Relaxed structures: TbTe

Biaxial strain was applied to TbTe in the (110) plane. Positive strain is tensile. The atoms and the rest of the lattice relaxed, so that the only stress is the imposed one.

TbTe (Fm-3m), spin-polarized, unstable to distortion according to a learned potential, relaxed in PBEsol (VASP) (doubtful: the cells may be in different spin or electronic states, so their differences needn't come from the stated change):
{"group": "Fm-3m", "cell": {"a": 6.148}, "sites": [["Tb", "4a", 0, 0, 0], ["Te", "4b", 0, 0, 0.5]]}

TbTe (Fm-3m), -2% biaxial strain in the (110) plane, spin-polarized, relaxed in PBEsol (VASP) (doubtful: the cells may be in different spin or electronic states, so their differences needn't come from the stated change):
{"group": "Immm", "cell": {"a": 4.26, "b": 4.419, "c": 6.025}, "sites": [["Tb", "2a", 0, 0, 0], ["Te", "2c", 0, 0, 0.5]]}

TbTe (Fm-3m), -1% biaxial strain in the (110) plane, spin-polarized, relaxed in PBEsol (VASP) (doubtful: the cells may be in different spin or electronic states, so their differences needn't come from the stated change):
{"group": "Immm", "cell": {"a": 4.304, "b": 4.387, "c": 6.086}, "sites": [["Tb", "2a", 0, 0, 0], ["Te", "2c", 0, 0, 0.5]]}

TbTe (Fm-3m), +1% biaxial strain in the (110) plane, spin-polarized, relaxed in PBEsol (VASP) (doubtful: the cells may be in different spin or electronic states, so their differences needn't come from the stated change):
{"group": "Immm", "cell": {"a": 4.302, "b": 4.391, "c": 6.209}, "sites": [["Tb", "2a", 0, 0, 0], ["Te", "2c", 0, 0, 0.5]]}

TbTe (Fm-3m), +2% biaxial strain in the (110) plane, spin-polarized, relaxed in PBEsol (VASP) (doubtful: the cells may be in different spin or electronic states, so their differences needn't come from the stated change):
{"group": "Immm", "cell": {"a": 4.273, "b": 4.434, "c": 6.271}, "sites": [["Tb", "2a", 0, 0, 0], ["Te", "2c", 0, 0, 0.5]]}

TbTe (Fm-3m), +2% biaxial strain in the (110) plane, other dimensions held, spin-polarized, relaxed in PBEsol (VASP) (doubtful: the cells may be in different spin or electronic states, so their differences needn't come from the stated change):
{"group": "Immm", "cell": {"a": 4.347, "b": 4.434, "c": 6.271}, "sites": [["Tb", "2a", 0, 0, 0], ["Te", "2c", 0, 0, 0.5]]}
